Tetragonal Ti4Fe3Ir from first principles

The starting structure is a calculated one from the Alexandria database (agm005917357).

We optimised the atoms and lattice with plane-wave PBEsol in VASP, keeping the symmetry. For comparison we relaxed it with the machine-learned potential PET-OMat-S.

Computing times, on virtual CPUs of a shared AMD EPYC server
Method | k-points | One run
PBEsol (VASP) | 12×12×3 | not given
r2SCAN (our DFT code) | 12×12×3 | 74 s on 1 CPU
PET-OMat-S | n/a | under 1 s on 1 CPU
PBEsol+DMFT (w2dynamics) | 12×12×4 | not given
One run is the wall time to compute the 8-atom cell from scratch, at fixed geometry with those k-points, plus any analysis of its bands, orbitals and charges, which differs between methods. DMFT's k-points and times are for primitive cells, which can have fewer atoms, and one run covers its bands and all the iterations of its loop.

The anisotropy is the energy with the spins across an axis, as a mean over such directions, less that with them along it. Here that axis is the crystal's main axis of symmetry. It is the spin-orbit part alone, with no dipolar or shape energy, for a perfectly ordered crystal at 0 K, from the magnetic force theorem on a finer k-mesh than the one listed (in the first method, 22×22×6). In tests on 17 metals, PBEsol gave the measured sign for 16, but came within a factor of two for only 10. Bulk Ti4Fe3Ir was computed with parallel spins. At its relaxed geometry under PBEsol, one antiparallel start ends within 15 meV per magnetic atom, so the true order is left open.

data_Ti4Fe3Ir
_symmetry_space_group_name_H-M 'P4/mmm'
_symmetry_Int_Tables_number 123
_cell_length_a 2.948
_cell_length_b 2.948
_cell_length_c 11.924
_cell_angle_alpha 90
_cell_angle_beta 90
_cell_angle_gamma 90
loop_
_atom_site_label
_atom_site_fract_x
_atom_site_fract_y
_atom_site_fract_z
Ti1 0 0 0.1208
Ti2 0 0 0.3619
Fe1 0.5 0.5 0
Fe2 0.5 0.5 0.2455
Ir1 0.5 0.5 0.5

At 0 K, PBEsol in our DFT code finds no imaginary vibration at the zone centre.

Method | Formation energy (eV/atom) | Spin moment per atom (μB) | Volume per atom (Å³) | Magnetocrystalline anisotropy (positive for an easy axis), in meV/atom
PBEsol | −0.572 | 0.08 | 12.95 | 0.001
PET-OMat-S | −0.533 | n/a | 13.49 | n/a

It has no band gap in PBEsol, and the states at the Fermi level are mainly Fe d and Ti d. The hybrid HSE06 in our DFT code has no result, as its electronic state failed the program's own checks. Dynamical mean-field theory (PBEsol+DMFT in w2dynamics; U = 6.6 eV and J = 0.82 eV on Fe d; U = 3.7 eV and J = 0.57 eV on Ti d) describes the paramagnet at 600 K. Such results depend on U and J. The paramagnet is a Fermi liquid. It has a mass enhancement of 1.4 and no large unscreened d moment.